Relaxed structures: SnO

Shear strain was applied to SnO between [100] and [001]. The strain is the decrease of the right angle between them, in hundredths of a radian. Only the atoms relaxed in the strained cells.

SnO (Pmn21), relaxed in rev-vdW-DF2 (CP2K) (doubtful: it relaxed to a cell whose proportions differ from the given one's by over 8%):
{"group": "Pmn2_1", "cell": {"a": 3.449, "b": 6.073, "c": 3.751}, "sites": [["O", "2a", 0, 0.8808, 0.8059], ["Sn", "2a", 0, 0.2247, 0.9704]]}

SnO (Pmn21), +1.2% shear strain between [100] and [001], relaxed in r2SCAN+rVV10 (our DFT code) (doubtful):
{"group": "Pc", "cell": {"a": 3.303, "b": 5.757, "c": 5.158, "beta": 129.13}, "sites": [["O", "2a", 0.7787, 0.1065, 0.2804], ["Sn", "2a", 0.9976, 0.2295, 0.9959]]}

SnO (Pmn21), +1.2% shear strain between [100] and [001], relaxed in rVV10 (VASP):
{"group": "Pc", "cell": {"a": 3.415, "b": 5.885, "c": 5.153, "beta": 130.81}, "sites": [["O", "2a", 0.7914, 0.117, 0.2933], ["Sn", "2a", 0.9849, 0.2299, 0.983]]}

SnO (Pmn21), +1.2% shear strain between [100] and [001], relaxed in LDA (our DFT code):
{"group": "Pc", "cell": {"a": 3.292, "b": 5.68, "c": 4.926, "beta": 131.25}, "sites": [["O", "2a", 0.7959, 0.118, 0.298], ["Sn", "2a", 0.9804, 0.2359, 0.9783]]}

SnO (Pmn21), +1.2% shear strain between [100] and [001], relaxed in rev-vdW-DF2 (CP2K) (doubtful: it relaxed to a cell whose proportions differ from the given one's by over 8%):
{"group": "Pc", "cell": {"a": 3.449, "b": 6.079, "c": 5.064, "beta": 132.24}, "sites": [["O", "2a", 0.804, 0.1191, 0.3061], ["Sn", "2a", 0.9723, 0.2245, 0.9702]]}

SnO (Pmn21), +2.4% shear strain between [100] and [001], relaxed in r2SCAN+rVV10 (our DFT code) (doubtful):
{"group": "Pc", "cell": {"a": 3.303, "b": 5.757, "c": 5.127, "beta": 128.72}, "sites": [["O", "2a", 0.7771, 0.1066, 0.2805], ["Sn", "2a", 0.9992, 0.2294, 0.9958]]}

SnO (Pmn21), +2.4% shear strain between [100] and [001], relaxed in rVV10 (VASP):
{"group": "Pc", "cell": {"a": 3.415, "b": 5.885, "c": 5.122, "beta": 130.42}, "sites": [["O", "2a", 0.7895, 0.117, 0.2934], ["Sn", "2a", 0.9868, 0.2299, 0.9829]]}

SnO (Pmn21), +2.4% shear strain between [100] and [001], relaxed in LDA (our DFT code):
{"group": "Pc", "cell": {"a": 3.293, "b": 5.68, "c": 4.897, "beta": 130.86}, "sites": [["O", "2a", 0.794, 0.118, 0.2981], ["Sn", "2a", 0.9823, 0.2359, 0.9782]]}

SnO (Pmn21), +2.4% shear strain between [100] and [001], relaxed in rev-vdW-DF2 (CP2K) (doubtful: it relaxed to a cell whose proportions differ from the given one's by over 8%):
{"group": "Pc", "cell": {"a": 3.449, "b": 6.079, "c": 5.033, "beta": 131.87}, "sites": [["O", "2a", 0.802, 0.1192, 0.3063], ["Sn", "2a", 0.9743, 0.2245, 0.97]]}

SnO (Pmn21), +3.6% shear strain between [100] and [001], relaxed in r2SCAN+rVV10 (our DFT code) (doubtful):
{"group": "Pc", "cell": {"a": 3.304, "b": 5.757, "c": 5.097, "beta": 128.31}, "sites": [["O", "2a", 0.7755, 0.1066, 0.2807], ["Sn", "2a", 0.0008, 0.2294, 0.9956]]}

SnO (Pmn21), +3.6% shear strain between [100] and [001], relaxed in rVV10 (VASP):
{"group": "Pc", "cell": {"a": 3.415, "b": 5.885, "c": 5.091, "beta": 130.03}, "sites": [["O", "2a", 0.7878, 0.1171, 0.2935], ["Sn", "2a", 0.9885, 0.2299, 0.9828]]}

SnO (Pmn21), +3.6% shear strain between [100] and [001], relaxed in LDA (our DFT code):
{"group": "Pc", "cell": {"a": 3.293, "b": 5.68, "c": 4.867, "beta": 130.48}, "sites": [["O", "2a", 0.7921, 0.1181, 0.2984], ["Sn", "2a", 0.9842, 0.2358, 0.9779]]}

SnO (Pmn21), +3.6% shear strain between [100] and [001], relaxed in rev-vdW-DF2 (CP2K) (doubtful: it relaxed to a cell whose proportions differ from the given one's by over 8%):
{"group": "Pc", "cell": {"a": 3.45, "b": 6.079, "c": 5.003, "beta": 131.49}, "sites": [["O", "2a", 0.8001, 0.1192, 0.3067], ["Sn", "2a", 0.9762, 0.2245, 0.9696]]}
